Hexagonal LaNi2Si3 from first principles

LaNi2Si3 was built from PrNi2Si3 (P6/mmm; itself made from PrNi2Al3 by substitution) by replacing Pr by La.

How was it computed?
Structure relaxed by PBEsol in the program VASP. Relaxed separately: the machine-learned potential PET-OMat-S.

Computing times, on virtual CPUs of a shared server
Method | k-points | One run
PBEsol (VASP) | 9×9×10 | 2.2 min on 1 CPU
PET-OMat-S | n/a | 1.2 s on 1 CPU
One run is the wall time to compute the 6-atom cell from scratch, at fixed geometry with those k-points, plus any analysis of its bands, orbitals and charges, which differs between methods.

The density of states is a broadened average over interpolated bands, and can be 20% or more from the value at the Fermi level itself. The properties listed below are for a state with no moment on Ni.

What does the calculation predict?
Property | Method and value
Formation energy (eV/atom) | PBEsol gives −0.692, PET-OMat-S gives −0.603
Volume per atom (Å³) | PBEsol gives 14.78, PET-OMat-S gives 15.15
Bulk modulus (GPa) | PET-OMat-S gives 120
Density of states at E_F (states/eV per atom) | PBEsol gives 0.47

It has no band gap in PBEsol.

What is known of its stability?
At 0 K, PET-OMat-S finds no imaginary vibration in a supercell of 48 atoms.

Where are the atoms?
data_LaNi2Si3
_symmetry_space_group_name_H-M 'P6/mmm'
_symmetry_Int_Tables_number 191
_cell_length_a 5.184
_cell_length_b 5.184
_cell_length_c 3.812
_cell_angle_alpha 90
_cell_angle_beta 90
_cell_angle_gamma 120
loop_
_atom_site_label
_atom_site_fract_x
_atom_site_fract_y
_atom_site_fract_z
Si1 0 0.5 0.5
Ni1 0.3333 0.6667 0
La1 0 0 0